Computed properties of HfZrSc2Ga4Sb4 (I4mm)

HfZrSc2Ga4Sb4 was built from TiGaSb (P4/nmm) by replacing 25% of the Ti by Hf in an ordered pattern, then replacing Ti by Sc, then replacing 33.3% of the Sc by Zr in an ordered pattern.

r2SCAN: meta-GGA DFT (our DFT code), gave the structure
HSE06: hybrid DFT (our DFT code), relaxed for itself
PBEsol: plane-wave DFT (our DFT code), relaxed for itself

Computing times, on virtual CPUs of a shared AMD EPYC server
Method | k-points | One run
r2SCAN (our DFT code) | 6×6×6 | 1.8 min on 1 CPU
PBEsol (our DFT code) | 6×6×6 | 68 s on 1 CPU
r2SCAN-L (VASP) | 6×6×6 | not given
rSCAN (VASP) | 6×6×6 | not given
HSE06 (our DFT code) | 6×6×6 | 72 s on 12 CPUs
One run is the wall time to compute the 12-atom cell from scratch, at fixed geometry with those k-points, plus any analysis of its bands, orbitals and charges, which differs between methods.

HSE06 tends to make a metal's bands too wide and its moments too large, so a GGA is often nearer to measurement. The density of states is a broadened average over interpolated bands, and can be 20% or more from the value at the Fermi level itself.

Formation energy (eV/atom): r2SCAN gives −0.490, HSE06 gives −0.510, PBEsol gives −0.487
Volume per atom (Å³): r2SCAN gives 21.82, HSE06 gives 21.79, PBEsol gives 21.10
Bulk modulus (GPa): PBEsol gives 81
Density of states within 0.4 eV of E_F (states/eV per atom): r2SCAN gives 0.48, HSE06 gives 0.39, PBEsol gives 0.52

It has no band gap in r2SCAN. It has none in HSE06 either.

At 0 K, r2SCAN finds no imaginary vibration at the zone centre, though the machine-learned potential PET-OMAD-S finds almost no stiffness against one strain. Its r2SCAN energy of mixing from HfSc3Ga4Sb4 and HfZr3Ga4Sb4 in the I4mm structure is +17 meV/atom.

{"space_group": "I4mm (No. 107)", "abc_angstrom": [5.68, 5.68, 16.234], "angles": [90, 90, 90], "sites": [["Hf", "2a", 0, 0, 0.888], ["Zr", "2a", 0, 0, 0.3889], ["Sc", "4b", 0, 0.5, 0.1068], ["Ga", "8c", 0.2506, 0.2506, 0.2521], ["Sb", "2a", 0, 0, 0.0778], ["Sb", "2a", 0, 0, 0.5806], ["Sb", "4b", 0, 0.5, 0.4214]]}